Relaxed structures: MnVP2

Films of MnVP2 with (010) faces were cut to different thicknesses. Each has the bulk's composition, and bare surfaces. Indices refer to the conventional cell of the ordered crystal (Pmn21). The in-plane lattice was held at the bulk's, and all atoms relaxed.

The (010) surface of MnVP2 (Pmn21), 5.3 Å film, relaxed in PBEsol (Quantum ESPRESSO) (doubtful):
8
Lattice="5.9304 0 0 0 3.072 0 0 0 17.4703" pbc="T T F"
P 2.499 1.536 6.558
V 4.903 1.536 7.369
Mn 1.107 0 7.56
P 3.352 0 8.266
P 0.387 1.536 9.204
Mn 4.072 1.536 9.91
V 1.937 0 10.101
P 5.465 0 10.913

The (010) surface of MnVP2 (Pmn21), 10.6 Å film, relaxed in PBEsol (Quantum ESPRESSO) (doubtful):
16
Lattice="5.9304 0 0 0 3.072 0 0 0 22.7496" pbc="T T F"
P 2.537 1.536 6.609
V 4.86 1.536 7.327
Mn 1.124 0 7.569
P 3.397 0 8.357
P 0.329 1.536 9.127
V 1.836 0 10.08
Mn 4.1 1.536 10.055
P 5.539 0 10.986
P 2.574 1.536 11.764
Mn 1.134 0 12.695
V 4.801 1.536 12.67
P 3.295 0 13.623
P 0.431 1.536 14.393
Mn 4.09 1.536 15.181
V 1.895 0 15.423
P 5.502 0 16.141

The (010) surface of MnVP2 (Pmn21), 15.8 Å film, relaxed in PBEsol (Quantum ESPRESSO) (doubtful):
24
Lattice="5.9304 0 0 0 3.072 0 0 0 28.0289" pbc="T T F"
P 2.534 1.536 6.608
V 4.854 1.536 7.33
Mn 1.12 0 7.564
P 3.386 0 8.353
P 0.343 1.536 9.121
Mn 4.097 1.536 10.041
V 1.843 0 10.099
P 5.54 0 10.98
P 2.58 1.536 11.774
V 4.803 1.536 12.636
Mn 1.123 0 12.716
P 3.358 0 13.687
P 0.393 1.536 14.342
Mn 4.089 1.536 15.313
V 1.838 0 15.393
P 5.545 0 16.254
P 2.575 1.536 17.049
V 4.808 1.536 17.93
Mn 1.132 0 17.988
P 3.308 0 18.908
P 0.421 1.536 19.676
Mn 4.085 1.536 20.465
V 1.889 0 20.699
P 5.499 0 21.421
